Crystal record: K2Sb2Co2O7 (C2/m)

The starting structure is that of K2Sb2Al2O7 (P-3m1), with Al replaced by Co.

Method
VASP relaxed the atoms and the lattice in PBE+U, with PBE PAW potentials (O, K_sv, Co, Sb), a 520 eV cutoff, Gaussian smearing of 0.05 eV, U = 3.32 eV on Co d and 4×3×2 k-points along the computed cell's own vectors. r2SCAN was run once at that geometry, with no U, from the same starting spins. The spins are collinear and spin–orbit coupling is left out, so no moment has an orbital part. An atom's moment is the part within a sphere round it, so the atoms' moments needn't add up to the cell's. In a test, such moments on V to Ni lay typically 0.2 to 0.4 μB from measured ordered moments. In a test, a search of spin orders like the one below ended with antiparallel spins for three in four known antiferromagnets, and with parallel ones for seven in eight ferromagnets.

Computing times, on virtual CPUs of a shared server
Method | k-points | Work | Runs | Total CPU time
PBE+U (VASP) | 4×3×2 | 1 cell of 26 atoms, relaxed | 23 | 19 h
r2SCAN (VASP) | 4×3×2 | 1 cell of 26 atoms, fixed geometry | 1 | 87 min
A total includes any relaxation, mostly from another method's geometry, and further runs for band edges, spin states, other properties or references, whose cells and meshes can differ.

The PBE+U formation energy is against the pure elements, each relaxed by the same method but with no U on Co. It includes the fitted corrections of Wang et al. (2021) that the Materials Project uses: −0.687 eV for each O and −1.638 eV for each Co. In a test on known compounds, such values lay typically 0.05 eV per atom from measured enthalpies, and over 0.18 in one case of ten. It doesn't show whether the crystal is stable against other compounds.

Structure
The crystal is monoclinic (C2/m). Its 26-atom cell in extended XYZ format, in Å:
26
Lattice="-5.9339 0 0 0 0.2671 -8.3333 0 -10.0431 0.3289" pbc="T T T"
O -2.967 -6.642 -5.653
O 0 -8.156 -2.187
O -1.426 -5.717 -2.257
O -4.393 -9.08 -5.583
O 0 0 0
O -1.541 -9.08 -5.583
O -4.508 -5.717 -2.257
O 0 -1.62 -5.818
O -2.967 -3.134 -2.351
O -4.393 -0.696 -2.421
O -1.426 -4.059 -5.747
O -2.967 -5.022 0.164
O -4.508 -4.059 -5.747
O -1.541 -0.696 -2.421
K 0 -6.605 -4.727
K -2.967 -8.192 -3.113
K -2.967 -1.583 -4.891
K 0 -3.171 -3.278
Co 0 0.075 -6.556
Co 0 -9.851 -1.449
Co -2.967 -4.946 -6.391
Co -2.967 -4.83 -1.613
Sb 0 -6.472 -1.128
Sb -2.967 -8.326 -6.712
Sb -2.967 -1.45 -1.292
Sb 0 -3.304 -6.876

Spin moments in μB, in the same order of atoms:
PBE+U: −0.15 −0.15 0.13 0.13 0.00 0.13 0.13 0.15 0.15 −0.13 −0.13 0.00 −0.13 −0.13 0.00 0.00 0.00 0.00 2.94 −2.94 −2.94 2.94 0.01 0.01 −0.01 −0.01
r2SCAN: 0.17 0.17 −0.14 −0.14 0.00 −0.14 −0.14 −0.17 −0.17 0.14 0.14 0.00 0.14 0.14 0.00 0.00 0.00 0.00 −2.88 2.87 2.87 −2.88 −0.01 −0.01 0.01 0.01

Results
Net spin moment of the 26-atom cell: PBE+U gives 0.00 μB, r2SCAN gives 0.01 μB
Formation energy: PBE+U gives −1.662 eV/atom
Volume: PBE+U gives 19.08 Å³ per atom

In PBE+U the state given has antiparallel spins that cancel, and a gap at the computed k-points. Its spins started with sizes of 0.6 μB on Co. The cell was doubled to hold this order. The crystal was first relaxed from a start with parallel spins, and two other patterns of signs were then tried at that geometry. The lower lay 153 meV per atom of Co below the first state, so it was relaxed in its turn and is the one given. The first had parallel spins, with a net moment of 16.00 μB for this cell. An order that wasn't tried may lie lower. The relaxation kept the symmetry of the atoms and their starting spins. Any distortions of under 0.02 Å were then averaged out. The crystal started in the space group P-3m1 and ended in C2/m. That change may belong to this one state at 0 K, and need not be seen in a sample.